Relaxed structures: Na2CrO4

Biaxial strain was applied to Na2CrO4 in the (0001) plane. Positive strain is tensile. Indices refer to the conventional cell of the ordered crystal (R-3). The atoms and the rest of the lattice relaxed, so that the only stress is the imposed one.

Na2CrO4 (R-3), relaxed in r2SCAN (our DFT code):
{"group": "R-3", "cell": {"a": 14.788, "c": 9.931}, "sites": [["Cr", "18f", 0.0429, 0.809, 0.2517], ["Na", "18f", 0.0338, 0.7884, 0.9244], ["Na", "18f", 0.061, 0.8498, 0.5964], ["O", "18f", 0.0049, 0.3794, 0.0208], ["O", "18f", 0.0636, 0.8925, 0.3726], ["O", "18f", 0.0686, 0.5405, 0.7925], ["O", "18f", 0.0765, 0.2333, 0.8032]]}

Na2CrO4 (R-3), relaxed in PBEsol (our DFT code):
{"group": "R-3", "cell": {"a": 14.849, "c": 10.019}, "sites": [["Cr", "18f", 0.0421, 0.8094, 0.2518], ["Na", "18f", 0.0345, 0.7892, 0.9254], ["Na", "18f", 0.0598, 0.8488, 0.596], ["O", "18f", 0.0046, 0.379, 0.0244], ["O", "18f", 0.0642, 0.8916, 0.3739], ["O", "18f", 0.0721, 0.5423, 0.7931], ["O", "18f", 0.0776, 0.2323, 0.8005]]}

Na2CrO4 (R-3), relaxed in LDA (CP2K):
{"group": "R-3", "cell": {"a": 14.553, "c": 9.617}, "sites": [["Cr", "18f", 0.0448, 0.8082, 0.2515], ["Na", "18f", 0.0309, 0.7856, 0.9205], ["Na", "18f", 0.0642, 0.8514, 0.5968], ["O", "18f", 0.0068, 0.3808, 0.0111], ["O", "18f", 0.0613, 0.5373, 0.7879], ["O", "18f", 0.0654, 0.8965, 0.3707], ["O", "18f", 0.0759, 0.2361, 0.8075]]}

Na2CrO4 (R-3), -1% biaxial strain in the (0001) plane, relaxed in r2SCAN (our DFT code):
{"group": "R-3", "cell": {"a": 14.637, "c": 9.998}, "sites": [["Cr", "18f", 0.0433, 0.8097, 0.2518], ["Na", "18f", 0.0346, 0.7892, 0.9262], ["Na", "18f", 0.0622, 0.8512, 0.5954], ["O", "18f", 0.0056, 0.38, 0.0206], ["O", "18f", 0.0629, 0.8934, 0.3722], ["O", "18f", 0.0684, 0.5394, 0.7932], ["O", "18f", 0.0772, 0.2336, 0.8031]]}

Na2CrO4 (R-3), -1% biaxial strain in the (0001) plane, relaxed in PBEsol (our DFT code):
{"group": "R-3", "cell": {"a": 14.699, "c": 10.075}, "sites": [["Cr", "18f", 0.0426, 0.8099, 0.2519], ["Na", "18f", 0.0352, 0.7899, 0.9267], ["Na", "18f", 0.0613, 0.8505, 0.5951], ["O", "18f", 0.0054, 0.3798, 0.0238], ["O", "18f", 0.0634, 0.8926, 0.3732], ["O", "18f", 0.0715, 0.5411, 0.7936], ["O", "18f", 0.0781, 0.2328, 0.8007]]}

Na2CrO4 (R-3), -1% biaxial strain in the (0001) plane, relaxed in LDA (CP2K):
{"group": "R-3", "cell": {"a": 14.407, "c": 9.692}, "sites": [["Cr", "18f", 0.045, 0.809, 0.2518], ["Na", "18f", 0.0323, 0.7869, 0.922], ["Na", "18f", 0.0645, 0.8522, 0.596], ["O", "18f", 0.0073, 0.3813, 0.0113], ["O", "18f", 0.0617, 0.5365, 0.7889], ["O", "18f", 0.0644, 0.8973, 0.3708], ["O", "18f", 0.0767, 0.2362, 0.8067]]}

Na2CrO4 (R-3), -0.5% biaxial strain in the (0001) plane, relaxed in r2SCAN (our DFT code):
{"group": "R-3", "cell": {"a": 14.711, "c": 9.962}, "sites": [["Cr", "18f", 0.0432, 0.8093, 0.2517], ["Na", "18f", 0.0342, 0.7887, 0.9253], ["Na", "18f", 0.0616, 0.8506, 0.596], ["O", "18f", 0.0053, 0.3797, 0.0206], ["O", "18f", 0.0632, 0.893, 0.3724], ["O", "18f", 0.0683, 0.5399, 0.7929], ["O", "18f", 0.0768, 0.2335, 0.8033]]}

Na2CrO4 (R-3), -0.5% biaxial strain in the (0001) plane, relaxed in PBEsol (our DFT code):
{"group": "R-3", "cell": {"a": 14.774, "c": 10.045}, "sites": [["Cr", "18f", 0.0424, 0.8096, 0.2518], ["Na", "18f", 0.0348, 0.7895, 0.926], ["Na", "18f", 0.0606, 0.8497, 0.5956], ["O", "18f", 0.005, 0.3794, 0.024], ["O", "18f", 0.0638, 0.8921, 0.3735], ["O", "18f", 0.0717, 0.5416, 0.7933], ["O", "18f", 0.0779, 0.2326, 0.8007]]}

Na2CrO4 (R-3), -0.5% biaxial strain in the (0001) plane, relaxed in LDA (CP2K):
{"group": "R-3", "cell": {"a": 14.48, "c": 9.652}, "sites": [["Cr", "18f", 0.0448, 0.8085, 0.2518], ["Na", "18f", 0.0316, 0.7861, 0.9214], ["Na", "18f", 0.0638, 0.8518, 0.5967], ["O", "18f", 0.0071, 0.3812, 0.0111], ["O", "18f", 0.0618, 0.5371, 0.7886], ["O", "18f", 0.0645, 0.8967, 0.371], ["O", "18f", 0.0765, 0.2364, 0.8071]]}

Na2CrO4 (R-3), +0.5% biaxial strain in the (0001) plane, relaxed in r2SCAN (our DFT code):
{"group": "R-3", "cell": {"a": 14.859, "c": 9.902}, "sites": [["Cr", "18f", 0.0428, 0.8087, 0.2516], ["Na", "18f", 0.0336, 0.788, 0.9237], ["Na", "18f", 0.0605, 0.849, 0.5968], ["O", "18f", 0.0046, 0.379, 0.0209], ["O", "18f", 0.0641, 0.8921, 0.3729], ["O", "18f", 0.0686, 0.5409, 0.7922], ["O", "18f", 0.0762, 0.2331, 0.8032]]}

Na2CrO4 (R-3), +0.5% biaxial strain in the (0001) plane, relaxed in PBEsol (our DFT code):
{"group": "R-3", "cell": {"a": 14.922, "c": 10.001}, "sites": [["Cr", "18f", 0.0416, 0.8091, 0.2518], ["Na", "18f", 0.0343, 0.789, 0.9249], ["Na", "18f", 0.0587, 0.848, 0.5966], ["O", "18f", 0.0042, 0.3786, 0.0253], ["O", "18f", 0.0643, 0.8909, 0.3744], ["O", "18f", 0.073, 0.5433, 0.7929], ["O", "18f", 0.0777, 0.2321, 0.8]]}

Na2CrO4 (R-3), +0.5% biaxial strain in the (0001) plane, relaxed in LDA (CP2K):
{"group": "R-3", "cell": {"a": 14.626, "c": 9.588}, "sites": [["Cr", "18f", 0.0446, 0.8079, 0.2516], ["Na", "18f", 0.0309, 0.7854, 0.9201], ["Na", "18f", 0.0632, 0.8504, 0.5975], ["O", "18f", 0.0064, 0.3805, 0.011], ["O", "18f", 0.0615, 0.5377, 0.788], ["O", "18f", 0.0657, 0.896, 0.3712], ["O", "18f", 0.0756, 0.2359, 0.8075]]}

Na2CrO4 (R-3), +1% biaxial strain in the (0001) plane, relaxed in r2SCAN (our DFT code):
{"group": "R-3", "cell": {"a": 14.933, "c": 9.884}, "sites": [["Cr", "18f", 0.0425, 0.8085, 0.2517], ["Na", "18f", 0.0334, 0.7878, 0.9233], ["Na", "18f", 0.0596, 0.8482, 0.5974], ["O", "18f", 0.0042, 0.3787, 0.0213], ["O", "18f", 0.0642, 0.8915, 0.3733], ["O", "18f", 0.0691, 0.5416, 0.7922], ["O", "18f", 0.076, 0.2328, 0.803]]}

Na2CrO4 (R-3), +1% biaxial strain in the (0001) plane, relaxed in PBEsol (our DFT code):
{"group": "R-3", "cell": {"a": 14.996, "c": 9.978}, "sites": [["Cr", "18f", 0.0413, 0.8089, 0.2519], ["Na", "18f", 0.0341, 0.7889, 0.9244], ["Na", "18f", 0.0579, 0.8469, 0.5969], ["O", "18f", 0.0036, 0.378, 0.0256], ["O", "18f", 0.0648, 0.8905, 0.3748], ["O", "18f", 0.0734, 0.5439, 0.7928], ["O", "18f", 0.0774, 0.2316, 0.7996]]}

Na2CrO4 (R-3), +1% biaxial strain in the (0001) plane, relaxed in LDA (CP2K):
{"group": "R-3", "cell": {"a": 14.698, "c": 9.535}, "sites": [["Cr", "18f", 0.0445, 0.8078, 0.2517], ["Na", "18f", 0.0302, 0.7845, 0.9188], ["Na", "18f", 0.0628, 0.8488, 0.5985], ["O", "18f", 0.0057, 0.38, 0.01], ["O", "18f", 0.0611, 0.538, 0.7875], ["O", "18f", 0.0667, 0.896, 0.3713], ["O", "18f", 0.0751, 0.2354, 0.8076]]}

Na2CrO4 (R-3), +1% biaxial strain in the (0001) plane, other dimensions held, relaxed in r2SCAN (our DFT code):
{"group": "R-3", "cell": {"a": 14.933, "c": 9.935}, "sites": [["Cr", "18f", 0.0422, 0.8086, 0.2517], ["Na", "18f", 0.0339, 0.7883, 0.9239], ["Na", "18f", 0.0593, 0.8482, 0.5971], ["O", "18f", 0.0042, 0.3786, 0.0229], ["O", "18f", 0.0641, 0.891, 0.3737], ["O", "18f", 0.0704, 0.5421, 0.7927], ["O", "18f", 0.0764, 0.2327, 0.802]]}

Na2CrO4 (R-3), +1% biaxial strain in the (0001) plane, other dimensions held, relaxed in PBEsol (our DFT code):
{"group": "R-3", "cell": {"a": 14.996, "c": 10.017}, "sites": [["Cr", "18f", 0.0409, 0.8089, 0.2519], ["Na", "18f", 0.0344, 0.7893, 0.9248], ["Na", "18f", 0.0572, 0.847, 0.5969], ["O", "18f", 0.0036, 0.3779, 0.027], ["O", "18f", 0.0644, 0.8899, 0.3752], ["O", "18f", 0.0747, 0.5447, 0.7932], ["O", "18f", 0.078, 0.2316, 0.7987]]}

Na2CrO4 (R-3), +1% biaxial strain in the (0001) plane, other dimensions held, relaxed in LDA (CP2K):
{"group": "R-3", "cell": {"a": 14.698, "c": 9.631}, "sites": [["Cr", "18f", 0.0443, 0.8081, 0.2518], ["Na", "18f", 0.0319, 0.7862, 0.9207], ["Na", "18f", 0.063, 0.8491, 0.5977], ["O", "18f", 0.0059, 0.3799, 0.0132], ["O", "18f", 0.0631, 0.5384, 0.7887], ["O", "18f", 0.0665, 0.8952, 0.3721], ["O", "18f", 0.0756, 0.2349, 0.8059]]}
